Relaxed structures: YN

Shear strain was applied to YN between [001] and [110]. The strain is the decrease of the right angle between them, in hundredths of a radian. Only the atoms relaxed in the strained cells.

YN (Fm-3m), relaxed in rVV10 (VASP):
{"group": "Fm-3m", "cell": {"a": 4.928}, "sites": [["N", "4b", 0, 0, 0.5], ["Y", "4a", 0, 0, 0]]}

YN (Fm-3m), +1.2% shear strain between [001] and [110], relaxed in HSE06 (our DFT code):
{"group": "C2/m", "cell": {"a": 5.945, "b": 3.452, "c": 3.452, "beta": 124.81}, "sites": [["N", "2d", 0, 0.5, 0.5], ["Y", "2a", 0, 0, 0]]}

YN (Fm-3m), +1.2% shear strain between [001] and [110], relaxed in PBEsol (GPAW):
{"group": "C2/m", "cell": {"a": 5.905, "b": 3.428, "c": 3.428, "beta": 124.81}, "sites": [["N", "2d", 0, 0.5, 0.5], ["Y", "2a", 0, 0, 0]]}

YN (Fm-3m), +1.2% shear strain between [001] and [110], relaxed in r2SCAN (our DFT code):
{"group": "C2/m", "cell": {"a": 5.962, "b": 3.462, "c": 3.462, "beta": 124.81}, "sites": [["N", "2d", 0, 0.5, 0.5], ["Y", "2a", 0, 0, 0]]}

YN (Fm-3m), +1.2% shear strain between [001] and [110], relaxed in SG4 (VASP):
{"group": "C2/m", "cell": {"a": 5.909, "b": 3.431, "c": 3.431, "beta": 124.81}, "sites": [["N", "2d", 0, 0.5, 0.5], ["Y", "2a", 0, 0, 0]]}

YN (Fm-3m), +1.2% shear strain between [001] and [110], relaxed in rVV10 (VASP):
{"group": "C2/m", "cell": {"a": 6.001, "b": 3.485, "c": 3.485, "beta": 124.81}, "sites": [["N", "2d", 0, 0.5, 0.5], ["Y", "2a", 0, 0, 0]]}

YN (Fm-3m), +1.2% shear strain between [001] and [110], relaxed in r2SCAN+rVV10 (our DFT code):
{"group": "C2/m", "cell": {"a": 5.948, "b": 3.454, "c": 3.454, "beta": 124.81}, "sites": [["N", "2d", 0, 0.5, 0.5], ["Y", "2a", 0, 0, 0]]}

YN (Fm-3m), +2.4% shear strain between [001] and [110], relaxed in HSE06 (our DFT code):
{"group": "C2/m", "cell": {"a": 5.911, "b": 3.452, "c": 3.452, "beta": 124.35}, "sites": [["N", "2d", 0, 0.5, 0.5], ["Y", "2a", 0, 0, 0]]}

YN (Fm-3m), +2.4% shear strain between [001] and [110], relaxed in PBEsol (GPAW):
{"group": "C2/m", "cell": {"a": 5.871, "b": 3.428, "c": 3.429, "beta": 124.35}, "sites": [["N", "2d", 0, 0.5, 0.5], ["Y", "2a", 0, 0, 0]]}

YN (Fm-3m), +2.4% shear strain between [001] and [110], relaxed in r2SCAN (our DFT code):
{"group": "C2/m", "cell": {"a": 5.928, "b": 3.462, "c": 3.462, "beta": 124.35}, "sites": [["N", "2d", 0, 0.5, 0.5], ["Y", "2a", 0, 0, 0]]}

YN (Fm-3m), +2.4% shear strain between [001] and [110], relaxed in SG4 (VASP):
{"group": "C2/m", "cell": {"a": 5.875, "b": 3.431, "c": 3.431, "beta": 124.35}, "sites": [["N", "2d", 0, 0.5, 0.5], ["Y", "2a", 0, 0, 0]]}

YN (Fm-3m), +2.4% shear strain between [001] and [110], relaxed in rVV10 (VASP):
{"group": "C2/m", "cell": {"a": 5.967, "b": 3.485, "c": 3.485, "beta": 124.35}, "sites": [["N", "2d", 0, 0.5, 0.5], ["Y", "2a", 0, 0, 0]]}

YN (Fm-3m), +2.4% shear strain between [001] and [110], relaxed in r2SCAN+rVV10 (our DFT code):
{"group": "C2/m", "cell": {"a": 5.915, "b": 3.454, "c": 3.454, "beta": 124.35}, "sites": [["N", "2d", 0, 0.5, 0.5], ["Y", "2a", 0, 0, 0]]}

YN (Fm-3m), +3.6% shear strain between [001] and [110], relaxed in HSE06 (our DFT code):
{"group": "C2/m", "cell": {"a": 5.877, "b": 3.452, "c": 3.452, "beta": 123.88}, "sites": [["N", "2d", 0, 0.5, 0.5], ["Y", "2a", 0, 0, 0]]}

YN (Fm-3m), +3.6% shear strain between [001] and [110], relaxed in PBEsol (GPAW):
{"group": "C2/m", "cell": {"a": 5.837, "b": 3.428, "c": 3.429, "beta": 123.88}, "sites": [["N", "2d", 0, 0.5, 0.5], ["Y", "2a", 0, 0, 0]]}

YN (Fm-3m), +3.6% shear strain between [001] and [110], relaxed in r2SCAN (our DFT code):
{"group": "C2/m", "cell": {"a": 5.894, "b": 3.462, "c": 3.462, "beta": 123.88}, "sites": [["N", "2d", 0, 0.5, 0.5], ["Y", "2a", 0, 0, 0]]}

YN (Fm-3m), +3.6% shear strain between [001] and [110], relaxed in SG4 (VASP):
{"group": "C2/m", "cell": {"a": 5.842, "b": 3.431, "c": 3.431, "beta": 123.88}, "sites": [["N", "2d", 0, 0.5, 0.5], ["Y", "2a", 0, 0, 0]]}

YN (Fm-3m), +3.6% shear strain between [001] and [110], relaxed in rVV10 (VASP):
{"group": "C2/m", "cell": {"a": 5.933, "b": 3.485, "c": 3.485, "beta": 123.88}, "sites": [["N", "2d", 0, 0.5, 0.5], ["Y", "2a", 0, 0, 0]]}

YN (Fm-3m), +3.6% shear strain between [001] and [110], relaxed in r2SCAN+rVV10 (our DFT code):
{"group": "C2/m", "cell": {"a": 5.881, "b": 3.454, "c": 3.454, "beta": 123.88}, "sites": [["N", "2d", 0, 0.5, 0.5], ["Y", "2a", 0, 0, 0]]}
